Relaxed structures: Pb2ZrSnO6

In Pb2ZrSnO6, every Pb atom was replaced by Ca, Sr or Ba. Each began in the structure of Pb2ZrSnO6, and the atoms and the lattice relaxed within its symmetry.

Pb2ZrSnO6 (P4/mmm), unstable to distortion according to a learned potential, relaxed in AM05 (VASP):
{"group": "P4/mmm", "cell": {"a": 4.121, "c": 8.16}, "sites": [["O", "2e", 0, 0.5, 0.5], ["O", "2f", 0, 0.5, 0], ["O", "2h", 0.5, 0.5, 0.2531], ["Pb", "2g", 0, 0, 0.2543], ["Sn", "1d", 0.5, 0.5, 0.5], ["Zr", "1c", 0.5, 0.5, 0]]}

Pb2ZrSnO6 (P4/mmm), unstable to distortion according to a learned potential, relaxed in PBE (CP2K):
{"group": "P4/mmm", "cell": {"a": 4.195, "c": 8.291}, "sites": [["O", "2e", 0, 0.5, 0.5], ["O", "2f", 0, 0.5, 0], ["O", "2h", 0.5, 0.5, 0.2524], ["Pb", "2g", 0, 0, 0.2529], ["Sn", "1d", 0.5, 0.5, 0.5], ["Zr", "1c", 0.5, 0.5, 0]]}

Ca2ZrSnO6 (P4/mmm), unstable to distortion according to a learned potential, relaxed in PBEsol (Quantum ESPRESSO):
{"group": "P4/mmm", "cell": {"a": 4.072, "c": 8.076}, "sites": [["Ca", "2g", 0, 0, 0.2554], ["O", "2e", 0, 0.5, 0.5], ["O", "2f", 0, 0.5, 0], ["O", "2h", 0.5, 0.5, 0.253], ["Sn", "1d", 0.5, 0.5, 0.5], ["Zr", "1c", 0.5, 0.5, 0]]}

Ca2ZrSnO6 (P4/mmm), unstable to distortion according to a learned potential, relaxed in AM05 (VASP):
{"group": "P4/mmm", "cell": {"a": 4.079, "c": 8.091}, "sites": [["Ca", "2g", 0, 0, 0.2553], ["O", "2e", 0, 0.5, 0.5], ["O", "2f", 0, 0.5, 0], ["O", "2h", 0.5, 0.5, 0.2529], ["Sn", "1d", 0.5, 0.5, 0.5], ["Zr", "1c", 0.5, 0.5, 0]]}

Ca2ZrSnO6 (P4/mmm), unstable to distortion according to a learned potential, relaxed in PBE (CP2K):
{"group": "P4/mmm", "cell": {"a": 4.134, "c": 8.187}, "sites": [["Ca", "2g", 0, 0, 0.2545], ["O", "2e", 0, 0.5, 0.5], ["O", "2f", 0, 0.5, 0], ["O", "2h", 0.5, 0.5, 0.2525], ["Sn", "1d", 0.5, 0.5, 0.5], ["Zr", "1c", 0.5, 0.5, 0]]}

Sr2ZrSnO6 (P4/mmm), unstable to distortion according to a learned potential, relaxed in AM05 (VASP):
{"group": "P4/mmm", "cell": {"a": 4.117, "c": 8.168}, "sites": [["O", "2e", 0, 0.5, 0.5], ["O", "2f", 0, 0.5, 0], ["O", "2h", 0.5, 0.5, 0.2525], ["Sn", "1d", 0.5, 0.5, 0.5], ["Sr", "2g", 0, 0, 0.2541], ["Zr", "1c", 0.5, 0.5, 0]]}

Sr2ZrSnO6 (P4/mmm), unstable to distortion according to a learned potential, relaxed in PBE (CP2K):
{"group": "P4/mmm", "cell": {"a": 4.176, "c": 8.275}, "sites": [["O", "2e", 0, 0.5, 0.5], ["O", "2f", 0, 0.5, 0], ["O", "2h", 0.5, 0.5, 0.252], ["Sn", "1d", 0.5, 0.5, 0.5], ["Sr", "2g", 0, 0, 0.2535], ["Zr", "1c", 0.5, 0.5, 0]]}

Ba2ZrSnO6 (P4/mmm), relaxed in PBE (CP2K):
{"group": "P4/mmm", "cell": {"a": 4.246, "c": 8.415}, "sites": [["Ba", "2g", 0, 0, 0.2524], ["O", "2e", 0, 0.5, 0.5], ["O", "2f", 0, 0.5, 0], ["O", "2h", 0.5, 0.5, 0.2511], ["Sn", "1d", 0.5, 0.5, 0.5], ["Zr", "1c", 0.5, 0.5, 0]]}

Ba2ZrSnO6 (P4/mmm), held on the lattice of Pb2ZrSnO6, relaxed in PBEsol (Quantum ESPRESSO):
{"group": "P4/mmm", "cell": {"a": 4.122, "c": 8.159}, "sites": [["Ba", "2g", 0, 0, 0.2528], ["O", "2e", 0, 0.5, 0.5], ["O", "2f", 0, 0.5, 0], ["O", "2h", 0.5, 0.5, 0.2523], ["Sn", "1d", 0.5, 0.5, 0.5], ["Zr", "1c", 0.5, 0.5, 0]]}

Ba2ZrSnO6 (P4/mmm), held on the lattice of Pb2ZrSnO6, relaxed in AM05 (VASP):
{"group": "P4/mmm", "cell": {"a": 4.121, "c": 8.16}, "sites": [["Ba", "2g", 0, 0, 0.2528], ["O", "2e", 0, 0.5, 0.5], ["O", "2f", 0, 0.5, 0], ["O", "2h", 0.5, 0.5, 0.2522], ["Sn", "1d", 0.5, 0.5, 0.5], ["Zr", "1c", 0.5, 0.5, 0]]}

Ba2ZrSnO6 (P4/mmm), held on the lattice of Pb2ZrSnO6, relaxed in PBE (CP2K):
{"group": "P4/mmm", "cell": {"a": 4.195, "c": 8.291}, "sites": [["Ba", "2g", 0, 0, 0.2523], ["O", "2e", 0, 0.5, 0.5], ["O", "2f", 0, 0.5, 0], ["O", "2h", 0.5, 0.5, 0.2515], ["Sn", "1d", 0.5, 0.5, 0.5], ["Zr", "1c", 0.5, 0.5, 0]]}
